Relaxed structures: CoNi2Si6

Biaxial strain was applied to CoNi2Si6 in the (0001) plane. Positive strain is tensile. Indices refer to the conventional cell of the ordered crystal (P-3m1). On the cubic axes of the simpler crystal in which Co and Ni aren't told apart, (0001) is of the type {111}. The atoms and the rest of the lattice relaxed, so that the only stress is the imposed one.

CoNi2Si6 (P-3m1), -1.5% biaxial strain in the (0001) plane, relaxed in PBE (VASP):
{"group": "P-3m1", "cell": {"a": 3.763, "c": 9.426}, "sites": [["Co", "1a", 0, 0, 0], ["Ni", "2d", "1/3", "2/3", 0.6659], ["Si", "2c", 0, 0, 0.2428], ["Si", "2d", "1/3", "2/3", 0.4172], ["Si", "2d", "1/3", "2/3", 0.9197]]}

CoNi2Si6 (P-3m1), -0.75% biaxial strain in the (0001) plane, relaxed in PBE (VASP):
{"group": "P-3m1", "cell": {"a": 3.792, "c": 9.373}, "sites": [["Co", "1a", 0, 0, 0], ["Ni", "2d", "1/3", "2/3", 0.666], ["Si", "2c", 0, 0, 0.244], ["Si", "2d", "1/3", "2/3", 0.416], ["Si", "2d", "1/3", "2/3", 0.9209]]}

CoNi2Si6 (P-3m1), +0.75% biaxial strain in the (0001) plane, relaxed in PBE (VASP):
{"group": "P-3m1", "cell": {"a": 3.849, "c": 9.3}, "sites": [["Co", "1a", 0, 0, 0], ["Ni", "2d", "1/3", "2/3", 0.666], ["Si", "2c", 0, 0, 0.2457], ["Si", "2d", "1/3", "2/3", 0.4141], ["Si", "2d", "1/3", "2/3", 0.9227]]}

CoNi2Si6 (P-3m1), +1.5% biaxial strain in the (0001) plane, relaxed in PBE (VASP):
{"group": "P-3m1", "cell": {"a": 3.878, "c": 9.269}, "sites": [["Co", "1a", 0, 0, 0], ["Ni", "2d", "1/3", "2/3", 0.6661], ["Si", "2c", 0, 0, 0.2465], ["Si", "2d", "1/3", "2/3", 0.4133], ["Si", "2d", "1/3", "2/3", 0.9234]]}

CoNi2Si6 (P-3m1), +1.5% biaxial strain in the (0001) plane, other dimensions held, relaxed in PBE (VASP):
{"group": "P-3m1", "cell": {"a": 3.878, "c": 9.333}, "sites": [["Co", "1a", 0, 0, 0], ["Ni", "2d", "1/3", "2/3", 0.6661], ["Si", "2c", 0, 0, 0.2459], ["Si", "2d", "1/3", "2/3", 0.4138], ["Si", "2d", "1/3", "2/3", 0.923]]}
